Crystal record: VMoB2 (Cm)

VMoB2 was derived from CrB (Cmcm) by replacing 50% of the Cr by Mo in an ordered pattern, then replacing Cr by V, then rearranging the V and Mo atoms into a pattern of space group Cm.

How was it computed?
r2SCAN: meta-GGA DFT (VASP), gave the structure
PET-OMat-S: machine-learned potential, relaxed for itself

Computing times, on virtual CPUs of a shared Intel Xeon server
Method | k-points | One run
r2SCAN (VASP) | 6×6×5 | not given
r2SCAN (GPAW) | 6×6×5 | 5.5 min on 8 CPUs
PET-OMat-S | n/a | under 1 s on 1 CPU
One run is the wall time to compute the 16-atom cell from scratch, at fixed geometry with those k-points, plus any analysis of its bands, orbitals and charges, which differs between methods.

The density of states is a broadened average over interpolated bands, and can be 20% or more from the value at the Fermi level itself. The k-mesh alone can make changes of about 3% in the density of states, so its trend here is hardly resolved.

Where are the atoms?
The crystal is monoclinic (Cm). Its primitive cell in POSCAR format:
VMoB2
1.0
-1.555 4.1221 -3.0255
-1.555 4.1221 3.0255
6.2205 0.0002 0
B V Mo
8 4 4
Direct
0.3148 0.5667 0.7165
0.317 0.5669 0.2243
0.8167 0.0648 0.7165
0.8169 0.067 0.2243
0.1902 0.9402 0.7734
0.1882 0.9382 0.2912
0.6884 0.4384 0.7785
0.6909 0.4409 0.2876
0.0242 0.2733 0.5749
0.5233 0.7742 0.5749
0.4822 0.2322 0.9257
0.9828 0.7328 0.4308
0.0228 0.2739 0.074
0.5239 0.7728 0.074
0.4815 0.2315 0.4318
0.9806 0.7306 0.9238

What is known of its stability?
At 0 K, PET-OMat-S finds no imaginary vibration in a supercell of 64 atoms. In r2SCAN another ordering, of space group Pm, lies 15 meV/atom lower.

What does the calculation predict?
Property | Method and value
Formation energy (eV/atom) | r2SCAN gives −0.716, PET-OMat-S gives −0.682
Volume per atom (Å³) | r2SCAN gives 9.70, PET-OMat-S gives 9.77
Bulk modulus (GPa) | PET-OMat-S gives 281
Density of states within 0.4 eV of E_F (states/eV per atom) | r2SCAN gives 0.43

It has no band gap in r2SCAN, and the states at the Fermi level are mainly V d and Mo d.